Relaxed structures: TiTaC2

In TiTaC2, one Ti atom in 8 was replaced by Mn, Nb or Hf. All runs used one cell of 32 atoms, in which the atoms and the lattice relaxed.

Mn substituting for Ti in TiTaC2 (P4/mmm), 1 in 8, spin-polarized, relaxed in r2SCAN (VASP):
{"group": "I4/mmm", "cell": {"a": 8.822, "c": 8.772}, "sites": [["C", "4d", 0, 0.5, 0.25], ["C", "4e", 0, 0, 0.2481], ["C", "8f", 0.25, 0.25, 0.25], ["C", "8i", 0, 0.249, 0], ["C", "8j", 0, 0.2491, 0.5], ["Mn", "2a", 0, 0, 0], ["Ta", "16n", 0, 0.2505, 0.2505], ["Ti", "2b", 0, 0, 0.5], ["Ti", "4c", 0, 0.5, 0], ["Ti", "8h", 0.2493, 0.2493, 0]]}

Mn substituting for Ti in TiTaC2 (P4/mmm), 1 in 8, spin-polarized, relaxed in PBEsol (VASP):
{"group": "I4/mmm", "cell": {"a": 8.743, "c": 8.711}, "sites": [["C", "4d", 0, 0.5, 0.25], ["C", "4e", 0, 0, 0.2468], ["C", "8f", 0.25, 0.25, 0.25], ["C", "8i", 0, 0.2469, 0], ["C", "8j", 0, 0.2497, 0.5], ["Mn", "2a", 0, 0, 0], ["Ta", "16n", 0, 0.2496, 0.2498], ["Ti", "2b", 0, 0, 0.5], ["Ti", "4c", 0, 0.5, 0], ["Ti", "8h", 0.2489, 0.2489, 0]]}

Nb substituting for Ti in TiTaC2 (P4/mmm), 1 in 8, relaxed in r2SCAN (VASP):
{"group": "I4/mmm", "cell": {"a": 8.841, "c": 8.809}, "sites": [["C", "4d", 0, 0.5, 0.25], ["C", "4e", 0, 0, 0.254], ["C", "8f", 0.25, 0.25, 0.25], ["C", "8i", 0, 0.2531, 0], ["C", "8j", 0, 0.2505, 0.5], ["Nb", "2a", 0, 0, 0], ["Ta", "16n", 0, 0.2501, 0.2501], ["Ti", "2b", 0, 0, 0.5], ["Ti", "4c", 0, 0.5, 0], ["Ti", "8h", 0.2494, 0.2494, 0.5]]}

Nb substituting for Ti in TiTaC2 (P4/mmm), 1 in 8, relaxed in PBEsol (VASP):
{"group": "I4/mmm", "cell": {"a": 8.782, "c": 8.751}, "sites": [["C", "4d", 0, 0.5, 0.25], ["C", "4e", 0, 0, 0.2539], ["C", "8f", 0.25, 0.25, 0.25], ["C", "8i", 0, 0.253, 0], ["C", "8j", 0, 0.2505, 0.5], ["Nb", "2a", 0, 0, 0], ["Ta", "16n", 0, 0.2502, 0.2504], ["Ti", "2b", 0, 0, 0.5], ["Ti", "4c", 0, 0.5, 0], ["Ti", "8h", 0.2496, 0.2496, 0.5]]}

Hf substituting for Ti in TiTaC2 (P4/mmm), 1 in 8, relaxed in r2SCAN (VASP):
{"group": "I4/mmm", "cell": {"a": 8.864, "c": 8.817}, "sites": [["C", "4d", 0, 0.5, 0.25], ["C", "4e", 0, 0, 0.2549], ["C", "8f", 0.25, 0.25, 0.25], ["C", "8i", 0, 0.2543, 0], ["C", "8j", 0, 0.2498, 0.5], ["Hf", "2a", 0, 0, 0], ["Ta", "16n", 0, 0.2515, 0.2514], ["Ti", "2b", 0, 0, 0.5], ["Ti", "4c", 0, 0.5, 0], ["Ti", "8h", 0.2491, 0.2491, 0.5]]}

Hf substituting for Ti in TiTaC2 (P4/mmm), 1 in 8, relaxed in PBEsol (VASP):
{"group": "I4/mmm", "cell": {"a": 8.804, "c": 8.761}, "sites": [["C", "4d", 0, 0.5, 0.25], ["C", "4e", 0, 0, 0.2552], ["C", "8f", 0.25, 0.25, 0.25], ["C", "8i", 0, 0.2548, 0], ["C", "8j", 0, 0.2498, 0.5], ["Hf", "2a", 0, 0, 0], ["Ta", "16n", 0, 0.2514, 0.2513], ["Ti", "2b", 0, 0, 0.5], ["Ti", "4c", 0, 0.5, 0], ["Ti", "8h", 0.249, 0.249, 0.5]]}
